Pt3Ni3Si2 (Pmmm)

The starting structure is that of Ni3Fe (Pm-3m), with half of the Ni replaced by Pt and Fe replaced by Si in one ordered arrangement.

VASP relaxed the cell in PBE, with PBE PAW potentials (Si, Ni, Pt), a 500 eV cutoff, Gaussian smearing of 0.1 eV. A copy was also relaxed with the machine-learned potential PET-OMat-S.

Computing times, on virtual CPUs of a shared server
Method | k-points | One run
PBE (VASP) | 10×10×6 | 4.7 min on 2 CPUs
r2SCAN (VASP) | 10×10×6 | 4.8 min on 12 CPUs
PET-OMat-S | n/a | under 1 s on 1 CPU
One run is the wall time to compute the 8-atom cell from scratch, at fixed geometry with those k-points, plus any analysis of its bands, orbitals and charges, which differs between methods.

A machine-learned potential finds that this structure, once disturbed, distorts and gains at least 81 meV per atom. The density of states is a broadened average over interpolated bands, and can be 20% or more from the value at the Fermi level itself. The properties listed below are for a state with no moment on Ni.

The crystal is orthorhombic (Pmmm). Its primitive cell in POSCAR format:
Pt3Ni3Si2
1.0
3.7947 0 0
0 3.7746 0
0 0 7.2181
Si Ni Pt
2 3 3
Direct
0 0 0.7589
0 0 0.2411
0.5 0.5 0.7568
0.5 0 0
0.5 0.5 0.2432
0 0.5 0
0.5 0 0.5
0 0.5 0.5

Formation energy (eV/atom): PBE gives −0.429, PET-OMat-S gives −0.415
Volume per atom (Å³): PBE gives 12.92, PET-OMat-S gives 12.90
Bulk modulus (GPa): PET-OMat-S gives 221
Density of states at E_F (states/eV per atom): PBE gives 0.44

It has no band gap in PBE, and the states at the Fermi level are mainly Ni d and Pt d.

At 0 K, PET-OMat-S finds it unstable, with imaginary vibration in a supercell of 32 atoms (down to 95i cm⁻¹).